Crystal record: Er2V12GaGe11 (P-6m2)

The starting structure is that of Sc2Mn12GaGe11 (P-6m2), with Sc replaced by Er, and Mn replaced by V.

VASP relaxed the atoms and the lattice in PBE, with PBE PAW potentials (V_pv, Ga_d, Ge_d, Er_3), a 520 eV cutoff, Gaussian smearing of 0.1 eV and 6×6×2 k-points along the computed cell's own vectors. The spins are collinear and spin–orbit coupling is left out, so no moment has an orbital part. An atom's moment is the part within a sphere round it, so the atoms' moments needn't add up to the cell's.

Computing times, on virtual CPUs of a shared server
Method | k-points | Work | Runs | Total CPU time
PBE (VASP) | 6×6×2 | 1 cell of 26 atoms, relaxed | 9 | 12 h
A total includes any relaxation, mostly from another method's geometry, and further runs for band edges, spin states, other properties or references, whose cells and meshes can differ.

The 4f electrons of Er are frozen in the core, as in Er³⁺, so no computed moment includes theirs. By Hund's rules the free ion has 9 μB, from spin and orbit together, and a crystal's field can lower that. The PBE formation energy is against the pure elements, each relaxed by the same method, and has no fitted corrections. In a test on known compounds, such values lay typically 0.05 eV per atom from measured enthalpies, and over 0.18 in one case of ten. It doesn't show whether the crystal is stable against other compounds.

The crystal is hexagonal, P-6m2 (No. 187), with a = 5.236 Å, c = 17.047 Å. These and the sites are of the conventional cell, and the computed one has 26 atoms.

Element | Site | Position | Spin moment in PBE, without the 4f electrons of Er (μB)
V | 6n | 0.1664, 0.3328, 0.3736 | 0.00
V | 6n | 0.1667, 0.3334, 0.1239 | 0.00
Ga | 1b | 0, 0, 1/2 | 0.00
Ge | 2g | 0, 0, 0.2488 | 0.00
Ge | 2h | 1/3, 2/3, 0.2488 | 0.00
Ge | 2i | 2/3, 1/3, 0.4172 | 0.00
Ge | 2i | 2/3, 1/3, 0.0799 | 0.00
Ge | 1a | 0, 0, 0 | 0.00
Ge | 1d | 1/3, 2/3, 1/2 | 0.00
Ge | 1c | 1/3, 2/3, 0 | 0.00
Er | 2i | 2/3, 1/3, 0.2483 | 0.00

Property | Method and value
Net spin moment of the 26-atom cell, without the 4f electrons of Er | PBE gives 0.00 μB
Formation energy | PBE gives −0.424 eV/atom
Volume | PBE gives 15.57 Å³ per atom

In PBE the state given has no atom with a moment of 0.1 μB or more, and no gap or one of under 0.1 eV. Its spins started with sizes of 2.5 μB on V. The crystal was first relaxed from a start with parallel spins, and two other patterns of signs were then tried at that geometry. Both ended with much the same moments as the first. An order that wasn't tried may lie lower. The relaxation kept the symmetry of the atoms and their starting spins. Any distortions of under 0.02 Å were then averaged out.